Relaxed structures: AlAg

The crystal structure of AlAg was changed from P4/mmm to CuPt type or CsCl type. The composition was held, and the atoms and the lattice relaxed within each structure's symmetry.

AlAg (P4/mmm), relaxed in PBE (VASP):
{"group": "P4/mmm", "cell": {"a": 2.871, "c": 12.433}, "sites": [["Ag", "1c", 0.5, 0.5, 0], ["Ag", "2g", 0, 0, 0.1757], ["Al", "1b", 0, 0, 0.5], ["Al", "2h", 0.5, 0.5, 0.3331]]}

AlAg (P4/mmm), relaxed in PBEsol (Quantum ESPRESSO):
{"group": "P4/mmm", "cell": {"a": 2.836, "c": 12.157}, "sites": [["Ag", "1c", 0.5, 0.5, 0], ["Ag", "2g", 0, 0, 0.1731], ["Al", "1b", 0, 0, 0.5], ["Al", "2h", 0.5, 0.5, 0.3299]]}

AlAg (R-3m), relaxed in PBE (VASP):
{"group": "R-3m", "cell": {"a": 2.964, "c": 13.376}, "sites": [["Ag", "3b", 0, 0, 0.5], ["Al", "3a", 0, 0, 0]]}

AlAg (R-3m), relaxed in PBEsol (CP2K):
{"group": "R-3m", "cell": {"a": 2.935, "c": 13.279}, "sites": [["Ag", "3b", 0, 0, 0.5], ["Al", "3a", 0, 0, 0]]}

AlAg (Pm-3m), unstable to distortion according to a learned potential, relaxed in PBE (VASP):
{"group": "Pm-3m", "cell": {"a": 3.236}, "sites": [["Ag", "1b", 0.5, 0.5, 0.5], ["Al", "1a", 0, 0, 0]]}
